Relaxed structures: Hf3ZrO8

One point defect at a time was put into Hf3ZrO8: O vacancy (site 1 of 4); Zr-on-Hf antisite (site 1 of 2). The perfect cell has 48 atoms. Its lattice was held, and the atoms relaxed.

A neutral O vacancy (site 1 of 4) in Hf3ZrO8 (P-4m2), 48-atom cell, relaxed in PBEsol (VASP):
47
Lattice="0 7.1211 0 -7.1211 0 0 3.5605 3.5605 10.2854" pbc="T T T"
Zr -5.394 1.78 0.034
Zr -1.727 1.78 0.034
O -3.561 1.78 1.057
O -3.561 5.341 1.057
O 0 5.341 1.076
O -5.367 3.481 1.543
O -1.754 3.481 1.543
O -5.367 7.2 1.543
O -1.754 7.2 1.543
Hf -3.561 3.537 2.567
Hf 0 3.585 2.588
Hf -3.561 7.145 2.567
Hf 0 7.097 2.588
O 0 1.78 3.516
O -3.561 1.78 3.63
O -3.561 5.341 3.6
O 0 5.341 3.643
O -5.332 3.562 4.107
O -1.789 3.562 4.107
O -5.332 7.12 4.107
O -1.789 7.12 4.107
Hf -5.327 1.78 5.142
Hf -1.794 1.78 5.142
Hf -5.334 5.341 5.146
Hf -1.787 5.341 5.146
O 0 8.901 6.126
O -3.561 5.341 6.202
O 0 5.341 6.171
O -3.561 8.901 6.192
O -1.784 3.559 6.672
O 1.784 3.559 6.672
O -1.784 7.122 6.672
O 1.784 7.122 6.672
Hf -3.561 3.566 7.719
Hf 0 3.577 7.706
Hf -3.561 7.116 7.719
Hf 0 7.104 7.706
O 0 5.341 8.713
O -3.561 8.901 8.748
O 0 8.901 8.723
O -3.561 5.341 8.791
O -1.786 3.552 9.233
O 1.786 3.552 9.233
O -1.786 7.129 9.233
O 1.786 7.129 9.233
Zr -1.787 8.901 10.26
Zr 1.787 8.901 10.26

A neutral Zr-on-Hf antisite (site 1 of 2) in Hf3ZrO8 (P-4m2), 48-atom cell, relaxed in PBEsol (VASP):
{"group": "Imm2", "cell": {"a": 7.121, "b": 7.121, "c": 20.571}, "sites": [["Hf", "2a", 0, 0, 0.1254], ["Hf", "2a", 0, 0, 0.3749], ["Hf", "2a", 0, 0, 0.6254], ["Hf", "2a", 0, 0, 0.8743], ["Hf", "2b", 0, 0.5, 0.1255], ["Hf", "2b", 0, 0.5, 0.6253], ["Hf", "2b", 0, 0.5, 0.8746], ["Hf", "8e", 0.2498, 0.2504, 0.7499], ["O", "4c", 0.2479, 0, 0.9254], ["O", "4c", 0.248, 0.5, 0.8004], ["O", "4c", 0.2493, 0.5, 0.5515], ["O", "4c", 0.2493, 0.5, 0.0515], ["O", "4c", 0.2493, 0, 0.8002], ["O", "4c", 0.2495, 0, 0.4249], ["O", "4c", 0.2496, 0, 0.1759], ["O", "4c", 0.2497, 0, 0.6758], ["O", "4d", 0, 0.248, 0.3237], ["O", "4d", 0, 0.2494, 0.4488], ["O", "4d", 0, 0.2496, 0.8242], ["O", "4d", 0, 0.2496, 0.0751], ["O", "4d", 0, 0.2496, 0.5751], ["O", "4d", 0, 0.2507, 0.6995], ["O", "4d", 0, 0.2507, 0.1995], ["O", "4d", 0, 0.2521, 0.9486], ["Zr", "2b", 0, 0.5, 0.3746], ["Zr", "8e", 0.2496, 0.2502, 0.0001]]}
